Relaxed structures: KYO2

One point defect at a time was put into KYO2: K vacancy; O interstitial; H interstitial. The perfect cell has 32 atoms. Its lattice was held, and the atoms relaxed.

KYO2 (P63/mmc), relaxed in PBEsol (our DFT code):
{"group": "P6_3/mmc", "cell": {"a": 3.432, "c": 12.328}, "sites": [["K", "2d", "1/3", "2/3", 0.75], ["O", "4f", "1/3", "2/3", 0.0932], ["Y", "2a", 0, 0, 0]]}

KYO2 (P63/mmc), relaxed in vdW-DF3-opt2 (Quantum ESPRESSO):
{"group": "P6_3/mmc", "cell": {"a": 3.444, "c": 12.354}, "sites": [["K", "2c", "1/3", "2/3", 0.25], ["O", "4f", "1/3", "2/3", 0.5938], ["Y", "2a", 0, 0, 0]]}

A neutral K vacancy in KYO2 (P63/mmc), 32-atom cell, spin-polarized, relaxed in PBEsol (our DFT code):
{"group": "P-6m2", "cell": {"a": 6.863, "c": 12.328}, "sites": [["K", "1f", "2/3", "1/3", 0.5], ["K", "3j", 0.0047, 0.5023, 0], ["K", "3k", 0.1643, 0.3287, 0.5], ["O", "2g", 0, 0, 0.3423], ["O", "2i", "2/3", "1/3", 0.1567], ["O", "6n", 0.1714, 0.3428, 0.1632], ["O", "6n", 0.5021, 0.0043, 0.3456], ["Y", "2h", "1/3", "2/3", 0.2556], ["Y", "6n", 0.3321, 0.166, 0.2473]]}

A neutral K vacancy in KYO2 (P63/mmc), 32-atom cell, spin-polarized, relaxed in r2SCAN (our DFT code):
{"group": "P-6m2", "cell": {"a": 6.902, "c": 12.424}, "sites": [["K", "1d", "1/3", "2/3", 0.5], ["K", "3j", 0.1642, 0.3285, 0], ["K", "3k", 0.3383, 0.1691, 0.5], ["O", "2h", "1/3", "2/3", 0.157], ["O", "2i", "2/3", "1/3", 0.3418], ["O", "6n", 0.1686, 0.3373, 0.3454], ["O", "6n", 0.3237, 0.1618, 0.1633], ["Y", "2g", 0, 0, 0.2557], ["Y", "6n", 0.5006, 0.0013, 0.2472]]}

A neutral O interstitial in KYO2 (P63/mmc), 32-atom cell, relaxed in PBEsol (our DFT code):
33
Lattice="6.863 0 0 -3.4315 5.9435 0 0 0 12.3281" pbc="T T T"
Y 0 5.765 0.141
O 0 3.807 1.124
O 3.431 3.861 1.082
O 1.691 0.941 1.168
O 5.172 0.941 1.168
K 0 1.988 3.024
K 3.432 2.005 3.033
K -1.739 4.946 3.064
K 1.739 4.946 3.064
O 1.71 1.101 4.95
O 5.153 1.101 4.95
O 0 4.065 4.952
O 3.432 4.069 4.957
Y 0 0.127 6.071
Y 3.432 0.113 6.09
Y -1.715 3.083 6.113
Y 1.716 3.083 6.113
O 3.432 2.099 7.226
O -1.701 5.082 7.231
O 1.701 5.082 7.231
O 0 2.081 7.262
K 3.432 4.52 9.066
K 1.787 1.155 9.171
K 5.076 1.155 9.171
K 0 4.053 9.238
O 3.431 2.803 10.565
O 0 1.927 11.116
O 3.432 1.55 11.231
O -1.665 4.95 11.224
O 1.665 4.95 11.224
Y 1.725 2.909 12.249
Y 5.138 2.909 12.249
Y 3.431 5.893 12.305

A neutral O interstitial in KYO2 (P63/mmc), 32-atom cell, relaxed in vdW-DF3-opt2 (Quantum ESPRESSO):
33
Lattice="6.8874 0 0 -3.4437 5.9646 0 0 0 12.3542" pbc="T T T"
Y 0 5.784 0.148
O 0 3.821 1.136
O 3.444 3.879 1.091
O 1.699 0.949 1.176
O 5.189 0.949 1.176
K 0 1.995 3.035
K 3.444 2.015 3.042
K -1.745 4.959 3.068
K 1.745 4.959 3.068
O 1.716 1.1 4.952
O 5.172 1.1 4.952
O 0 4.073 4.956
O 3.444 4.078 4.963
Y 0 0.123 6.081
Y 3.444 0.109 6.1
Y -1.722 3.09 6.129
Y 1.722 3.09 6.129
O 3.444 2.104 7.248
O 0 2.081 7.287
O -1.704 5.097 7.251
O 1.704 5.097 7.251
K 3.444 4.567 9.089
K 1.797 1.155 9.193
K 5.09 1.155 9.193
K 0 4.064 9.255
O 3.444 2.831 10.577
O 0 1.936 11.132
O 3.444 1.549 11.249
O -1.67 4.973 11.241
O 1.67 4.973 11.241
Y 1.732 2.921 12.273
Y 5.155 2.921 12.273
Y 3.444 5.917 12.332

A neutral O interstitial in KYO2 (P63/mmc), 32-atom cell, relaxed in r2SCAN (our DFT code):
33
Lattice="6.9023 0 0 -3.4512 5.9776 0 0 0 12.4242" pbc="T T T"
Y 0 5.799 0.143
O 0 3.832 1.131
O 3.451 3.886 1.085
O 1.703 0.95 1.172
O 5.2 0.95 1.172
K 0 2 3.05
K 3.451 2.019 3.058
K -1.749 4.972 3.087
K 1.749 4.972 3.087
O 1.719 1.103 4.99
O 5.183 1.103 4.99
O 0 4.084 4.993
O 3.451 4.09 4.999
Y 0 0.124 6.119
Y 3.451 0.11 6.136
Y -1.726 3.098 6.162
Y 1.726 3.098 6.162
O 0 2.089 7.317
O 3.451 2.108 7.278
O -1.71 5.108 7.284
O 1.71 5.108 7.284
K 3.451 4.564 9.144
K 1.804 1.159 9.246
K 5.098 1.159 9.246
K 0 4.071 9.308
O 3.451 2.818 10.641
O 0 1.939 11.205
O 3.451 1.565 11.323
O -1.674 4.981 11.315
O 1.674 4.981 11.315
Y 1.735 2.928 12.343
Y 5.168 2.928 12.343
Y 3.451 5.929 12.402

A neutral O interstitial in KYO2 (P63/mmc), 32-atom cell, relaxed in HSE06 (our DFT code):
33
Lattice="6.8973 0 0 -3.4487 5.9732 0 0 0 12.4444" pbc="T T T"
Y 0 5.795 0.137
O 0 3.829 1.125
O 3.449 3.878 1.082
O 1.702 0.944 1.166
O 5.195 0.944 1.166
K 0 1.997 3.051
K 3.449 2.014 3.061
K -1.747 4.972 3.093
K 1.747 4.972 3.093
O 1.719 1.107 5.007
O 5.179 1.107 5.007
O 0 4.087 5.01
O 3.449 4.093 5.014
Y 0 0.129 6.129
Y 3.449 0.114 6.148
Y -1.724 3.1 6.168
Y 1.724 3.1 6.168
O 0 2.095 7.317
O 3.449 2.112 7.28
O -1.711 5.109 7.289
O 1.711 5.109 7.289
K 3.449 4.529 9.149
K 1.794 1.166 9.256
K 5.103 1.166 9.256
K 0 4.076 9.326
O 3.449 2.804 10.676
O 0 1.936 11.236
O 3.449 1.564 11.343
O -1.674 4.97 11.344
O 1.674 4.97 11.344
Y 1.731 2.924 12.368
Y 5.166 2.924 12.368
Y 3.449 5.92 12.421

A neutral H interstitial in KYO2 (P63/mmc), 32-atom cell, spin-polarized, relaxed in PBEsol (our DFT code):
{"group": "P3m1", "cell": {"a": 6.863, "c": 12.328}, "sites": [["H", "1c", "2/3", "1/3", 0.6707], ["K", "1b", "1/3", "2/3", 0.7439], ["K", "1c", "2/3", "1/3", 0.2434], ["K", "3d", 0.1661, 0.3323, 0.2421], ["K", "3d", 0.3089, 0.1545, 0.7518], ["O", "1b", "1/3", "2/3", 0.0886], ["O", "1b", "1/3", "2/3", 0.3961], ["O", "1c", "2/3", "1/3", 0.5902], ["O", "1c", "2/3", "1/3", 0.9001], ["O", "3d", 0.1663, 0.3325, 0.9027], ["O", "3d", 0.1682, 0.3364, 0.5857], ["O", "3d", 0.334, 0.167, 0.0892], ["O", "3d", 0.3359, 0.168, 0.4018], ["Y", "1a", 0, 0, 0.4943], ["Y", "1a", 0, 0, 0.9984], ["Y", "3d", 0.0086, 0.5043, 0.4896], ["Y", "3d", 0.5, 0.0001, 0.995]]}
